Relaxed structures: PtCu2Al

Films of PtCu2Al with (110) faces were cut to different thicknesses. Each has the bulk's composition, and bare surfaces. The in-plane lattice was held at the bulk's, and all atoms relaxed.

PtCu2Al (F-43m), relaxed in PBEsol:
{"group": "F-43m", "cell": {"a": 5.918}, "sites": [["Al", "4d", 0.25, 0.25, 0.75], ["Cu", "4a", 0, 0, 0], ["Cu", "4c", 0.25, 0.25, 0.25], ["Pt", "4b", 0, 0, 0.5]]}

The (110) surface of PtCu2Al (F-43m), 4.2 Å film, relaxed in r2SCAN:
8
Lattice="5.9356 0 0 0 4.1971 0 0 0 15.0929" pbc="T T F"
Cu 4.512 0 6.315
Al 1.401 0 6.422
Cu 2.924 2.099 6.584
Pt 0.066 2.099 6.721
Pt 3.034 0 8.372
Cu 5.892 0 8.509
Al 4.368 2.099 8.671
Cu 1.544 2.099 8.778

The (110) surface of PtCu2Al (F-43m), 4.2 Å film, relaxed in PBEsol:
8
Lattice="5.9177 0 0 0 4.1844 0 0 0 15.0929" pbc="T T F"
Cu 4.492 0 6.327
Al 1.4 0 6.404
Cu 2.935 2.092 6.598
Pt 0.049 2.092 6.722
Pt 3.008 0 8.371
Cu 5.894 0 8.495
Al 4.359 2.092 8.689
Cu 1.533 2.092 8.766

The (110) surface of PtCu2Al (F-43m), 6.3 Å film, relaxed in r2SCAN:
12
Lattice="5.9356 0 0 0 4.1971 0 0 0 17.1857" pbc="T T F"
Al 1.459 0 6.479
Cu 4.425 0 6.462
Pt 0.022 2.099 6.585
Cu 2.964 2.099 6.569
Cu 0.003 0 8.593
Pt 2.985 0 8.593
Cu 1.518 2.099 8.593
Al 4.465 2.099 8.593
Pt 0.022 2.099 10.601
Cu 2.964 2.099 10.617
Al 1.459 0 10.707
Cu 4.425 0 10.724

The (110) surface of PtCu2Al (F-43m), 6.3 Å film, relaxed in PBEsol:
12
Lattice="5.9177 0 0 0 4.1844 0 0 0 17.1857" pbc="T T F"
Al 1.456 0 6.48
Cu 4.413 0 6.462
Pt 0.013 2.092 6.586
Cu 2.963 2.092 6.579
Cu 0.005 0 8.593
Pt 2.975 0 8.593
Cu 1.506 2.092 8.593
Al 4.454 2.092 8.593
Pt 0.013 2.092 10.6
Cu 2.963 2.092 10.606
Al 1.456 0 10.706
Cu 4.413 0 10.723

The (110) surface of PtCu2Al (F-43m), 8.4 Å film, relaxed in r2SCAN:
16
Lattice="5.9356 0 0 0 4.1971 0 0 0 19.2786" pbc="T T F"
Al 1.435 0 6.436
Cu 4.45 0 6.464
Pt 0.039 2.099 6.591
Cu 2.939 2.099 6.607
Pt 2.949 0 8.546
Cu 0.031 0 8.59
Al 4.477 2.099 8.603
Cu 1.486 2.099 8.684
Cu 4.454 0 10.595
Al 1.509 0 10.676
Cu 2.999 2.099 10.688
Pt 5.917 2.099 10.733
Pt 3.007 0 12.687
Cu 5.907 0 12.671
Cu 1.483 2.099 12.815
Al 4.403 2.099 12.842

The (110) surface of PtCu2Al (F-43m), 8.4 Å film, relaxed in PBEsol:
16
Lattice="5.9177 0 0 0 4.1844 0 0 0 19.2786" pbc="T T F"
Al 1.43 0 6.42
Cu 4.441 0 6.454
Pt 0.032 2.092 6.613
Cu 2.936 2.092 6.635
Pt 2.94 0 8.523
Cu 0.032 0 8.569
Al 4.464 2.092 8.631
Cu 1.479 2.092 8.705
Al 1.505 0 10.648
Cu 4.437 0 10.574
Cu 2.991 2.092 10.709
Pt 5.898 2.092 10.755
Cu 5.894 0 12.644
Pt 2.991 0 12.666
Cu 1.482 2.092 12.825
Al 4.389 2.092 12.859
